Relaxed structures: Ni6InAs

One point defect at a time was put into Ni6InAs: Ni vacancy (next to 4 As and 8 Ni); In-on-As antisite. The perfect cell has 32 atoms. Its lattice was held, and the atoms relaxed.

Ni6InAs (P4/mmm), relaxed in PBE (VASP):
{"group": "P4/mmm", "cell": {"a": 3.671, "c": 7.306}, "sites": [["As", "1a", 0, 0, 0], ["In", "1b", 0, 0, 0.5], ["Ni", "1c", 0.5, 0.5, 0], ["Ni", "1d", 0.5, 0.5, 0.5], ["Ni", "4i", 0, 0.5, 0.2339]]}

A neutral Ni vacancy (next to 4 As and 8 Ni) in Ni6InAs (P4/mmm), 32-atom cell, relaxed in PBE (VASP):
{"group": "I4/mmm", "cell": {"a": 7.343, "c": 14.612}, "sites": [["As", "8h", 0.2494, 0.2494, 0.5], ["In", "8f", 0.25, 0.25, 0.25], ["Ni", "2a", 0, 0, 0], ["Ni", "4c", 0, 0.5, 0], ["Ni", "4d", 0, 0.5, 0.25], ["Ni", "4e", 0, 0, 0.2532], ["Ni", "16n", 0, 0.2467, 0.3864], ["Ni", "16n", 0, 0.2507, 0.1169]]}

A neutral In-on-As antisite in Ni6InAs (P4/mmm), 32-atom cell, spin-polarized, relaxed in PBE (VASP):
{"group": "I4/mmm", "cell": {"a": 7.343, "c": 14.612}, "sites": [["As", "2b", 0, 0, 0.5], ["As", "4c", 0, 0.5, 0], ["In", "2a", 0, 0, 0], ["In", "4d", 0, 0.5, 0.25], ["In", "4e", 0, 0, 0.2438], ["Ni", "8f", 0.25, 0.25, 0.25], ["Ni", "8h", 0.2435, 0.2435, 0.5], ["Ni", "16n", 0, 0.2451, 0.3797], ["Ni", "16n", 0, 0.262, 0.1179]]}
